Relaxed structures: Ag6InAl

In Ag6InAl, one In atom in 4 was replaced by Mg, Cd or Pb. All runs used one cell of 32 atoms, in which the atoms and the lattice relaxed.

Ag6InAl (R-3), relaxed in HSE06:
{"group": "R-3", "cell": {"a": 7.762, "c": 8.541}, "sites": [["Ag", "18f", 0.0078, 0.304, 0.2443], ["Al", "3b", 0, 0, 0.5], ["In", "3a", 0, 0, 0]]}

Mg substituting for In in Ag6InAl (R-3), 1 in 4, relaxed in r2SCAN:
{"group": "R-3", "cell": {"a": 15.404, "c": 8.458}, "sites": [["Ag", "18f", 0.0034, 0.8534, 0.7559], ["Ag", "18f", 0.0045, 0.3517, 0.7562], ["Ag", "18f", 0.013, 0.8307, 0.0864], ["Ag", "18f", 0.0186, 0.1818, 0.578], ["Al", "3b", 0, 0, 0.5], ["Al", "9d", 0, 0.5, 0.5], ["In", "9e", 0, 0.5, 0], ["Mg", "3a", 0, 0, 0]]}

Mg substituting for In in Ag6InAl (R-3), 1 in 4, relaxed in PBEsol:
{"group": "R-3", "cell": {"a": 15.248, "c": 8.358}, "sites": [["Ag", "18f", 0.0033, 0.8546, 0.7559], ["Ag", "18f", 0.0042, 0.3531, 0.7563], ["Ag", "18f", 0.0148, 0.8308, 0.0867], ["Ag", "18f", 0.0198, 0.1832, 0.5781], ["Al", "3b", 0, 0, 0.5], ["Al", "9d", 0, 0.5, 0.5], ["In", "9e", 0, 0.5, 0], ["Mg", "3a", 0, 0, 0]]}

Mg substituting for In in Ag6InAl (R-3), 1 in 4, relaxed in HSE06:
{"group": "R-3", "cell": {"a": 15.482, "c": 8.521}, "sites": [["Ag", "18f", 0.0035, 0.1489, 0.756], ["Ag", "18f", 0.0043, 0.6513, 0.7567], ["Ag", "18f", 0.0148, 0.184, 0.0864], ["Ag", "18f", 0.0196, 0.8368, 0.5781], ["Al", "3b", 0, 0, 0.5], ["Al", "9d", 0, 0.5, 0.5], ["In", "9e", 0, 0.5, 0], ["Mg", "3a", 0, 0, 0]]}

Cd substituting for In in Ag6InAl (R-3), 1 in 4, relaxed in r2SCAN:
{"group": "R-3", "cell": {"a": 15.423, "c": 8.47}, "sites": [["Ag", "18f", 0.004, 0.8522, 0.7562], ["Ag", "18f", 0.004, 0.3514, 0.7561], ["Ag", "18f", 0.0141, 0.8297, 0.0879], ["Ag", "18f", 0.018, 0.1808, 0.5778], ["Al", "3b", 0, 0, 0.5], ["Al", "9d", 0, 0.5, 0.5], ["Cd", "3a", 0, 0, 0], ["In", "9e", 0, 0.5, 0]]}

Cd substituting for In in Ag6InAl (R-3), 1 in 4, relaxed in PBEsol:
{"group": "R-3", "cell": {"a": 15.259, "c": 8.365}, "sites": [["Ag", "18f", 0.0036, 0.1497, 0.7563], ["Ag", "18f", 0.0038, 0.6508, 0.756], ["Ag", "18f", 0.0157, 0.1859, 0.0882], ["Ag", "18f", 0.0198, 0.837, 0.5776], ["Al", "3b", 0, 0, 0.5], ["Al", "9d", 0, 0.5, 0.5], ["Cd", "3a", 0, 0, 0], ["In", "9e", 0, 0.5, 0]]}

Cd substituting for In in Ag6InAl (R-3), 1 in 4, relaxed in HSE06:
{"group": "R-3", "cell": {"a": 15.512, "c": 8.525}, "sites": [["Ag", "18f", 0.0038, 0.6509, 0.7563], ["Ag", "18f", 0.004, 0.1505, 0.7565], ["Ag", "18f", 0.0159, 0.1862, 0.0882], ["Ag", "18f", 0.0193, 0.8372, 0.5776], ["Al", "3b", 0, 0, 0.5], ["Al", "9d", 0, 0.5, 0.5], ["Cd", "3a", 0, 0, 0], ["In", "9e", 0, 0.5, 0]]}

Pb substituting for In in Ag6InAl (R-3), 1 in 4, relaxed in r2SCAN:
{"group": "R-3", "cell": {"a": 15.493, "c": 8.52}, "sites": [["Ag", "18f", 0.0027, 0.3508, 0.7561], ["Ag", "18f", 0.005, 0.8477, 0.7553], ["Ag", "18f", 0.0163, 0.1779, 0.5787], ["Ag", "18f", 0.0165, 0.8273, 0.0918], ["Al", "3b", 0, 0, 0.5], ["Al", "9d", 0, 0.5, 0.5], ["In", "9e", 0, 0.5, 0], ["Pb", "3a", 0, 0, 0]]}

Pb substituting for In in Ag6InAl (R-3), 1 in 4, relaxed in PBEsol:
{"group": "R-3", "cell": {"a": 15.277, "c": 8.457}, "sites": [["Ag", "18f", 0.0025, 0.3532, 0.7563], ["Ag", "18f", 0.0046, 0.8499, 0.7554], ["Ag", "18f", 0.0186, 0.1805, 0.5787], ["Ag", "18f", 0.019, 0.8277, 0.0918], ["Al", "3b", 0, 0, 0.5], ["Al", "9d", 0, 0.5, 0.5], ["In", "9e", 0, 0.5, 0], ["Pb", "3a", 0, 0, 0]]}

Pb substituting for In in Ag6InAl (R-3), 1 in 4, relaxed in HSE06:
{"group": "R-3", "cell": {"a": 15.34, "c": 8.798}, "sites": [["Ag", "18f", 0.0032, 0.3572, 0.7554], ["Ag", "18f", 0.0048, 0.8529, 0.7556], ["Ag", "18f", 0.0217, 0.8274, 0.0941], ["Ag", "18f", 0.0221, 0.184, 0.5777], ["Al", "3b", 0, 0, 0.5], ["Al", "9d", 0, 0.5, 0.5], ["In", "9e", 0, 0.5, 0], ["Pb", "3a", 0, 0, 0]]}
